Relaxed structures: ScNbInC

One point defect at a time was put into ScNbInC: Nb vacancy; Nb-on-In antisite. The perfect cell has 32 atoms. Its lattice was held, and the atoms relaxed.

A neutral Nb vacancy in ScNbInC (P63mc), 32-atom cell, relaxed in PBE:
{"group": "P3m1", "cell": {"a": 6.498, "c": 14.859}, "sites": [["C", "1b", "1/3", "2/3", 0.0106], ["C", "1b", "1/3", "2/3", 0.5063], ["C", "3d", 0.3338, 0.1669, 0.5057], ["C", "3d", 0.3517, 0.1758, 0.003], ["In", "1a", 0, 0, 0.7485], ["In", "1c", "2/3", "1/3", 0.2446], ["In", "3d", 0.0044, 0.5022, 0.7461], ["In", "3d", 0.1666, 0.3332, 0.2436], ["Nb", "1c", "2/3", "1/3", 0.5819], ["Nb", "3d", 0.1663, 0.3327, 0.5815], ["Nb", "3d", 0.5069, 0.0138, 0.0775], ["Sc", "1a", 0, 0, 0.419], ["Sc", "1c", "2/3", "1/3", 0.9101], ["Sc", "3d", 0.1635, 0.327, 0.9231], ["Sc", "3d", 0.5003, 0.0007, 0.4189]]}

A neutral Nb-on-In antisite in ScNbInC (P63mc), 32-atom cell, relaxed in PBE:
{"group": "P3m1", "cell": {"a": 6.498, "c": 14.859}, "sites": [["C", "1b", "1/3", "2/3", 0.004], ["C", "1b", "1/3", "2/3", 0.5059], ["C", "3d", 0.3337, 0.1668, 0.0058], ["C", "3d", 0.3339, 0.1669, 0.5046], ["In", "1c", "2/3", "1/3", 0.2457], ["In", "3d", 0.0006, 0.5003, 0.7457], ["In", "3d", 0.1666, 0.3331, 0.2462], ["Nb", "1a", 0, 0, 0.0822], ["Nb", "1a", 0, 0, 0.7335], ["Nb", "1c", "2/3", "1/3", 0.5819], ["Nb", "3d", 0.0009, 0.5004, 0.0807], ["Nb", "3d", 0.1637, 0.3273, 0.5837], ["Sc", "1a", 0, 0, 0.4179], ["Sc", "1c", "2/3", "1/3", 0.9175], ["Sc", "3d", 0.0013, 0.5006, 0.4189], ["Sc", "3d", 0.1653, 0.3307, 0.9182]]}
